Relaxed structures: LiIrF6

Films of LiIrF6 with (10-10) faces were cut to different thicknesses. Each has the bulk's composition, and bare surfaces. The in-plane lattice was held at the bulk's, and all atoms relaxed.

The (10-10) surface of LiIrF6 (R-3), 4.5 Å film, spin-polarized, relaxed in r2SCAN:
24
Lattice="13.6069 0 0 0 4.9836 0 0 0 16.5282" pbc="T T F"
F 9.907 2.04 4.919
F 11.356 4.137 5.423
F 12.524 1.782 5.858
Ir 10.893 2.634 6.378
F 2.649 0.78 6.643
F 9.322 3.487 7.072
Li 0.008 2.384 7.348
F 10.442 1.087 7.38
F 1.494 3.484 7.356
F 11.95 3.202 7.881
Ir 2.268 0 8.264
Li 9.071 0 8.264
F 0.553 0.858 8.251
F 3.983 4.125 8.277
F 6.192 1.781 8.647
F 7.701 3.897 9.148
F 3.041 1.499 9.172
Li 4.527 2.6 9.18
F 8.82 1.497 9.456
F 1.887 4.204 9.885
Ir 7.25 2.35 10.15
F 5.618 3.202 10.67
F 6.787 0.847 11.105
F 8.235 2.944 11.61

The (10-10) surface of LiIrF6 (R-3), 4.5 Å film, spin-polarized, relaxed in PBEsol:
24
Lattice="13.5485 0 0 0 5.1609 0 0 0 16.5282" pbc="T T F"
F 9.901 2.175 4.933
F 11.442 4.267 5.511
F 12.478 1.866 5.889
Ir 10.87 2.753 6.406
F 2.643 0.808 6.646
F 9.336 3.707 7.039
F 1.443 3.689 7.34
F 10.313 1.203 7.358
Li 0.061 2.46 7.392
F 11.902 3.276 7.932
F 3.942 4.238 8.237
Ir 2.258 0 8.264
Li 9.032 0 8.264
F 0.574 0.923 8.291
F 6.163 1.885 8.596
Li 4.455 2.701 9.136
F 3.073 1.472 9.188
F 7.752 3.958 9.17
F 8.729 1.454 9.489
F 1.873 4.353 9.883
Ir 7.194 2.408 10.122
F 5.586 3.295 10.639
F 6.623 0.894 11.017
F 8.164 2.986 11.595
